Monoclinic Mg3PdIn from first principles

The starting structure is a calculated one from the Alexandria database (agm005802486).

Method
We optimised the atoms and lattice with plane-wave r2SCAN in VASP, keeping the symmetry. For comparison we relaxed it with the machine-learned potential SevenNet-l3i5.

Computing times, on virtual CPUs of a shared Intel Xeon server
Method | k-points | One run
r2SCAN (VASP) | 7×7×4 | 5.4 min on 2 CPUs
r2SCAN+rVV10 (VASP) | 7×7×4 | 7.7 min on 2 CPUs
SCAN+rVV10 (VASP) | 7×7×4 | 11 min on 2 CPUs
SevenNet-l3i5 | n/a | under 1 s on 1 CPU
One run is the wall time to compute the 10-atom cell from scratch, at fixed geometry with those k-points, plus any analysis of its bands, orbitals and charges, which differs between methods.

The density of states is a broadened average over interpolated bands, and can be 20% or more from the value at the Fermi level itself.

Properties
Method | Formation energy (eV/atom) | Volume per atom (Å³) | Bulk modulus (GPa) | Density of states at E_F (states/eV per atom)
r2SCAN | −0.374 | 20.50 | n/a | 0.27
SevenNet-l3i5 | −0.329 | 21.15 | 44 | n/a

It has no band gap in r2SCAN.

Stability
At 0 K, SevenNet-l3i5 finds no imaginary vibration in a supercell of 40 atoms.

Structure
The crystal is monoclinic (C2/m). Its primitive cell in extended XYZ format, in Å:
10
Lattice="5.0951 -2.2749 -0.0019 5.0951 2.2749 -0.0019 -0.4027 0 8.8425" pbc="T T T"
Mg 0.795 0 3.199
Mg 8.993 0 5.64
Mg 0.951 0 7.937
Mg 8.836 0 0.902
Mg 3.797 0 3.224
Mg 5.991 0 5.614
Pd 2.262 0 5.446
Pd 7.526 0 3.393
In 3.84 0 7.685
In 5.947 0 1.154